Relaxed structures: GeSiO4

One point defect at a time was put into GeSiO4: O vacancy (next to 1 Ge and 2 Si); Ge vacancy. The perfect cell has 36 atoms. Its lattice was held, and the atoms relaxed.

A neutral O vacancy (next to 1 Ge and 2 Si) in GeSiO4 (P21/c), 36-atom cell, relaxed in r2SCAN (VASP):
35
Lattice="-2.1203 4.3077 4.6438 -5.1047 -4.3077 -0.0466 2.9844 -4.3077 4.6904" pbc="T T T"
O -3.633 -3.404 0.787
O -2.52 -1.26 1.53
O 0.062 -0.723 1.735
Si -3.511 -4.429 2.214
Ge -1.048 -2.153 2.332
Ge -5.921 -2.307 2.364
O -2.257 -3.493 2.952
O -2.219 0.767 2.976
O 0.415 -3.018 3.096
O -3.644 -5.123 3.828
O -3.636 -0.914 3.838
O -1.011 -5.676 3.993
O -1.016 -1.381 4.014
O -6.142 -1.299 4.029
Ge -2.146 -4.301 4.643
Si -4.735 -2.112 4.624
Ge -2.142 -0.012 4.634
Si 0.44 -6.429 4.67
Ge 2.952 -4.269 4.693
Si 0.418 -2.146 4.711
O -3.278 -2.935 5.258
O 1.857 -2.922 5.309
O -3.254 1.368 5.291
O -0.65 -3.424 5.421
O -0.642 0.87 5.382
O -4.636 -1.302 6.174
O 0.465 -1.287 6.235
O -2.045 -5.062 6.319
O -2.059 -0.791 6.318
Si -0.625 -4.306 6.971
Ge -3.145 -2.198 6.961
Si -0.585 -0.054 6.956
O -4.319 -3.507 7.59
O -1.699 -3.03 7.77
O -0.634 -0.863 8.547

A neutral Ge vacancy in GeSiO4 (P21/c), 36-atom cell, spin-polarized, relaxed in r2SCAN (VASP):
{"group": "P-1", "cell": {"a": 6.68, "b": 6.68, "c": 7.033, "alpha": 86.21, "beta": 86.21, "gamma": 79.74}, "sites": [["Ge", "1a", 0, 0, 0], ["Ge", "2i", 0.3316, 0.3403, 0.3273], ["Ge", "2i", 0.3343, 0.8349, 0.3341], ["O", "2i", 0.0548, 0.7492, 0.8833], ["O", "2i", 0.0713, 0.8809, 0.2373], ["O", "2i", 0.081, 0.2754, 0.4381], ["O", "2i", 0.1096, 0.419, 0.7256], ["O", "2i", 0.2167, 0.9109, 0.574], ["O", "2i", 0.2524, 0.063, 0.8922], ["O", "2i", 0.2684, 0.4573, 0.0925], ["O", "2i", 0.284, 0.5894, 0.4456], ["O", "2i", 0.384, 0.0822, 0.2187], ["O", "2i", 0.4073, 0.2051, 0.5629], ["O", "2i", 0.4078, 0.6058, 0.773], ["O", "2i", 0.4479, 0.7589, 0.0914], ["Si", "1d", 0.5, 0, 0], ["Si", "1e", 0.5, 0.5, 0], ["Si", "2i", 0.1675, 0.6651, 0.6719], ["Si", "2i", 0.171, 0.1583, 0.665]]}
